Relaxed structures: K2Cr3O10

One point defect at a time was put into K2Cr3O10: O vacancy (site 2 of 10); O vacancy (site 4 of 10); O vacancy (site 9 of 10). The perfect cell has 60 atoms. Its lattice was held, and the atoms relaxed.

K2Cr3O10 (P21/c), relaxed in PBEsol (Quantum ESPRESSO):
{"group": "P2_1/c", "cell": {"a": 7.443, "b": 17.63, "c": 9.621, "beta": 130.0}, "sites": [["Cr", "4e", 0.0829, 0.5042, 0.2354], ["Cr", "4e", 0.2612, 0.5872, 0.5913], ["Cr", "4e", 0.4498, 0.7193, 0.4777], ["K", "4e", 0.0697, 0.1993, 0.5151], ["K", "4e", 0.4895, 0.0949, 0.3679], ["O", "4e", 0.0183, 0.5787, 0.8504], ["O", "4e", 0.0341, 0.638, 0.4987], ["O", "4e", 0.1183, 0.0682, 0.3769], ["O", "4e", 0.1889, 0.5064, 0.4659], ["O", "4e", 0.2278, 0.7302, 0.91], ["O", "4e", 0.2991, 0.5244, 0.2436], ["O", "4e", 0.3127, 0.2318, 0.3866], ["O", "4e", 0.3644, 0.5628, 0.7896], ["O", "4e", 0.4204, 0.6909, 0.3049], ["O", "4e", 0.4663, 0.6407, 0.6048]]}

K2Cr3O10 (P21/c), relaxed in r2SCAN (our DFT code):
{"group": "P2_1/c", "cell": {"a": 7.409, "b": 17.62, "c": 9.599, "beta": 130.03}, "sites": [["Cr", "4e", 0.0841, 0.5031, 0.8475], ["Cr", "4e", 0.2586, 0.5879, 0.6677], ["Cr", "4e", 0.4494, 0.72, 0.9727], ["K", "4e", 0.0729, 0.2012, 0.5576], ["K", "4e", 0.4833, 0.0932, 0.1222], ["O", "4e", 0.0158, 0.5796, 0.1668], ["O", "4e", 0.0309, 0.6383, 0.5341], ["O", "4e", 0.1171, 0.0669, 0.7389], ["O", "4e", 0.186, 0.5063, 0.7185], ["O", "4e", 0.2231, 0.731, 0.321], ["O", "4e", 0.3028, 0.5233, 0.0533], ["O", "4e", 0.3151, 0.2309, 0.9337], ["O", "4e", 0.365, 0.5651, 0.5741], ["O", "4e", 0.43, 0.6928, 0.1223], ["O", "4e", 0.462, 0.6404, 0.8612]]}

K2Cr3O10 (P21/c), relaxed in LDA (CP2K):
{"group": "P2_1/c", "cell": {"a": 7.121, "b": 17.157, "c": 9.362, "beta": 130.31}, "sites": [["Cr", "4e", 0.0849, 0.5015, 0.8494], ["Cr", "4e", 0.2617, 0.5862, 0.666], ["Cr", "4e", 0.4585, 0.7205, 0.9763], ["K", "4e", 0.0675, 0.2035, 0.5588], ["K", "4e", 0.4722, 0.0936, 0.1194], ["O", "4e", 0.0244, 0.5822, 0.1638], ["O", "4e", 0.0249, 0.6389, 0.5301], ["O", "4e", 0.1191, 0.0688, 0.7357], ["O", "4e", 0.1813, 0.5025, 0.7128], ["O", "4e", 0.2202, 0.7298, 0.3197], ["O", "4e", 0.298, 0.228, 0.928], ["O", "4e", 0.319, 0.5214, 0.0606], ["O", "4e", 0.369, 0.5632, 0.5674], ["O", "4e", 0.4401, 0.6929, 0.1309], ["O", "4e", 0.4744, 0.6402, 0.8637]]}

A neutral O vacancy (site 4 of 10) in K2Cr3O10 (P21/c), 60-atom cell, spin-polarized, relaxed in PBEsol (Quantum ESPRESSO):
59
Lattice="1.282 0 7.332 7.4763 0 -0.0293 0 17.6298 0" pbc="T T T"
O 0.186 15.206 0.028
Cr 3.857 4.921 0.267
O 1.814 9.323 0.422
O 4.738 13.611 0.375
K 0.166 5.329 0.483
O 2.456 16.513 0.465
K 2.685 1.742 0.838
O 2.519 12.256 0.895
O 3.024 6.277 1.103
Cr 5.846 8.723 1.135
Cr 1.052 16.039 1.065
O 6.493 10.19 1.242
O 4.423 3.903 1.372
O 7.668 17.462 1.529
Cr 5.943 0.209 1.572
O 6.805 7.603 1.794
O 5.116 16.486 1.767
O 4.273 8.666 2.037
O 7.171 12.88 2.229
Cr 3.405 7.258 2.478
O 1.362 15.055 2.481
O 5.636 1.332 2.657
K 1.39 10.538 2.804
O 1.75 3.258 2.976
K 4.124 14.072 3.112
O 2.792 0.595 3.228
O 6.955 4.605 3.231
O 2.054 7.714 3.182
Cr 7.851 13.852 3.311
O 4.276 6.382 3.474
O 4.379 11.216 3.928
Cr 8.136 3.807 4.001
K 4.458 3.442 4.058
O 6.586 9.858 4.2
O 6.692 14.574 4.179
O 1.373 12.993 4.275
K 7.211 7.081 4.59
Cr 3.031 0.09 4.726
O 3.571 16.203 4.725
Cr 5.241 10.318 4.913
O 7.381 2.476 4.951
O 1.383 4.797 5.066
O 4.356 8.915 5.335
O 4.082 1.063 5.481
O 1.842 10.026 5.543
O 1.444 0.19 5.587
O 4.08 13.512 5.932
Cr 8.096 1.549 6.237
O 2.122 7.452 6.17
Cr 2.783 8.914 6.238
O 5.618 11.278 6.299
K 5.831 15.945 6.25
O 4.032 4.162 6.703
O 6.346 5.461 6.685
O 6.813 8.364 6.94
K 8.613 12.314 6.91
Cr 4.845 12.697 7.079
O 1.498 2.499 7.194
O 6.84 0.88 7.293

A neutral O vacancy (site 4 of 10) in K2Cr3O10 (P21/c), 60-atom cell, spin-polarized, relaxed in r2SCAN (our DFT code):
59
Lattice="1.2676 0 7.3447 7.4093 0 -0.0323 0 17.6202 0" pbc="T T T"
O 5.476 0.901 -0.021
O 0.156 15.237 0.038
Cr 3.851 4.921 0.271
O 4.707 13.636 0.286
O 1.857 9.289 0.404
K 0.185 5.288 0.501
O 2.451 16.455 0.466
K 2.684 1.715 0.835
O 2.544 12.278 0.949
O 3.036 6.288 1.114
Cr 5.799 8.744 1.128
Cr 1.038 16.049 1.069
O 6.441 10.205 1.227
O 4.445 3.927 1.373
O 7.644 17.502 1.484
Cr 5.893 0.242 1.614
O 6.765 7.627 1.765
O 5.115 16.486 1.815
O 4.246 8.672 2.075
O 7.056 12.898 2.224
Cr 3.393 7.254 2.503
O 1.308 15.073 2.493
O 5.614 1.372 2.691
K 1.446 10.502 2.797
O 1.677 3.192 2.981
K 4.075 14.033 3.086
O 2.746 0.501 3.209
O 2.04 7.689 3.198
O 6.892 4.633 3.264
Cr 7.764 13.829 3.31
O 4.263 6.381 3.492
O 4.325 11.22 3.917
Cr 8.049 3.8 4.015
K 4.393 3.463 4.098
O 6.541 9.9 4.19
O 1.389 12.955 4.211
O 6.639 14.508 4.239
K 7.119 7.108 4.596
Cr 2.95 0.037 4.717
O 3.47 16.144 4.766
Cr 5.192 10.33 4.894
O 7.251 2.521 5.005
O 1.431 4.762 5.048
O 4.328 8.911 5.3
O 1.343 0.186 5.55
O 3.992 1.013 5.467
O 1.819 9.991 5.577
O 3.949 13.468 5.966
O 2.128 7.425 6.184
Cr 2.775 8.885 6.247
K 5.834 16.01 6.241
Cr 7.992 1.551 6.253
O 5.54 11.271 6.299
O 6.292 5.449 6.664
O 3.99 4.154 6.767
K 8.533 12.345 6.884
O 6.717 8.389 6.96
Cr 4.784 12.702 7.086
O 1.487 2.487 7.194

A neutral O vacancy (site 9 of 10) in K2Cr3O10 (P21/c), 60-atom cell, relaxed in PBEsol (Quantum ESPRESSO):
59
Lattice="1.282 0 7.332 7.4763 0 -0.0293 0 17.6298 0" pbc="T T T"
Cr 3.901 4.956 0.19
O 7.314 15.086 0.236
O 1.878 9.286 0.333
K 0.16 5.329 0.363
O 4.68 13.478 0.499
O 2.367 12.162 0.665
K 3.049 1.701 1.019
O 3.097 6.358 0.972
Cr 5.89 8.712 1.038
O 6.585 10.158 1.119
O 2.284 15.534 1.173
O 4.603 4.092 1.344
Cr 0.729 15.696 1.429
O 6.825 7.572 1.694
O 5.033 16.602 1.873
O 4.334 8.717 1.971
O 7.734 17.205 2.036
O 5.67 1.511 2.313
O 7.089 12.741 2.263
Cr 3.447 7.308 2.374
Cr 6.051 17.611 2.617
K 1.479 10.575 2.704
O 1.981 3.3 2.924
O 7.218 4.728 3.04
O 2.088 7.758 3.065
Cr 7.777 13.868 3.166
K 4.157 14.271 3.175
O 2.827 0.488 3.383
O 4.294 6.403 3.366
O 4.41 11.247 3.847
Cr 0.837 3.882 3.899
O 1.678 13.375 3.868
K 4.61 3.476 4.097
O 6.626 9.893 4.1
O 6.749 14.586 4.175
O 6.05 17.363 4.197
K 7.253 7.14 4.478
O 7.432 2.565 4.721
Cr 5.277 10.339 4.817
Cr 2.906 0.117 4.939
O 1.512 4.816 5.01
O 3.478 16.261 5.15
O 4.389 8.93 5.225
O 1.902 10.09 5.482
O 1.239 0.179 5.641
O 3.787 1.212 5.73
O 4.227 13.574 5.856
O 2.131 7.49 6.039
Cr 7.834 1.571 6.078
Cr 2.825 8.936 6.141
O 5.659 11.277 6.217
O 6.285 5.42 6.441
K 5.894 15.898 6.484
O 6.505 1.093 6.804
O 4.032 4.076 6.811
O 6.821 8.343 6.853
K 8.549 12.306 6.863
Cr 4.831 12.659 7.02
O 8.713 2.434 7.077

A neutral O vacancy (site 9 of 10) in K2Cr3O10 (P21/c), 60-atom cell, relaxed in LDA (CP2K):
59
Lattice="1.1574 0 7.1243 7.1205 0 -0.0933 0 17.1568 0" pbc="T T T"
Cr 3.666 4.814 0.111
O 6.938 14.703 0.116
O 1.901 8.996 0.342
K 0.077 5.094 0.402
O 4.554 13.195 0.369
O 2.297 11.855 0.75
O 2.884 6.211 0.888
Cr 5.61 8.537 0.94
K 2.783 1.624 0.964
O 6.328 9.965 0.98
O 2.26 15.11 1.084
O 4.444 4.012 1.248
Cr 0.718 15.308 1.358
O 6.545 7.385 1.555
O 4.743 16.19 1.846
O 7.406 16.845 1.834
O 4.114 8.554 1.944
O 5.34 1.581 2.243
O 6.589 12.45 2.155
Cr 3.236 7.136 2.296
Cr 5.773 0.067 2.52
K 1.46 10.287 2.649
O 1.826 3.265 2.73
O 6.716 4.643 2.947
O 1.892 7.557 3.018
Cr 7.384 13.509 3.036
K 3.993 13.761 2.979
O 4.094 6.208 3.248
O 2.542 0.487 3.25
O 4.111 10.956 3.666
Cr 0.74 3.797 3.784
O 1.606 12.901 3.761
O 6.336 9.629 3.861
K 4.318 3.458 3.984
O 6.433 14.262 4.082
O 5.869 16.988 4.092
K 6.77 6.963 4.283
O 7.05 2.471 4.563
Cr 4.995 10.033 4.599
Cr 2.727 0.023 4.76
O 3.317 15.696 4.838
O 1.474 4.713 4.861
O 4.135 8.608 4.97
O 1.718 9.807 5.352
O 3.653 1.076 5.542
O 1.134 0.046 5.586
O 3.848 13.154 5.646
Cr 7.429 1.477 5.914
O 1.914 7.216 5.915
Cr 2.639 8.64 5.971
O 5.367 10.944 6.006
O 5.859 5.243 6.083
K 5.566 15.54 6.282
K 8.15 12.065 6.505
O 3.663 3.892 6.618
O 6.34 8.164 6.575
O 6.111 1.065 6.682
Cr 4.555 12.319 6.801
O 1.235 2.316 6.977
